Orthorhombic Fe3PdPt3Ni5 from first principles

Fe3PdPt3Ni5 was modelled from Fe3CoPt3Ni5 (Pmmm; itself made from Ni3Fe by substitution) by replacing Co by Pd.

Method
The geometry is from PBEsol (420 eV cutoff) under symmetry constraints. Values from the machine-learned potential MACE-MPA-0 follow a separate relaxation.

Computing times, on virtual CPUs of a shared Intel Xeon (Granite Rapids) server
Method | k-points | One run
PBEsol | 8×8×3 | 94 s on 8 CPUs
MACE-MPA-0 | n/a | under 1 s on 1 CPU
One run is the wall time to compute the 12-atom cell from scratch, at fixed geometry with those k-points, plus any analysis of its bands, orbitals and charges, which differs between methods.

The density of states is a broadened average over interpolated bands, and can be 20% or more from the value at the Fermi level itself. Bulk Fe3PdPt3Ni5 was computed with parallel spins. At its relaxed geometry under PBEsol, the lower of two antiparallel starts ends within 15 meV per magnetic atom, so the true order is left open.

Structure
The crystal is orthorhombic (Pmmm). Its primitive cell in POSCAR format:
Fe3PdPt3Ni5
1.0
0 3.6882 0
0 0 3.7021
10.827 0 0
Fe Pd Ni Pt
3 1 5 3
Direct
0 0 0.8131
0 0 0.5
0 0 0.1869
0 0.5 0
0 0.5 0.6496
0.5 0 0.6497
0 0.5 0.3504
0.5 0 0.3503
0.5 0.5 0.5
0.5 0.5 0.8128
0.5 0 0
0.5 0.5 0.1872

Stability
At 0 K, MACE-MPA-0 finds no imaginary vibration in a supercell of 48 atoms.

Properties
Property | PBEsol | MACE-MPA-0
Formation energy (eV/atom) | −0.101 | −0.126
Spin moment per atom (μB) | 1.15 | n/a
Volume per atom (Å³) | 12.32 | 12.97
Bulk modulus (GPa) | n/a | 209
Density of states within 0.4 eV of E_F (states/eV per atom) | 0.95 | n/a

It has no band gap in PBEsol, and the states at the Fermi level are mainly Ni d and Fe d.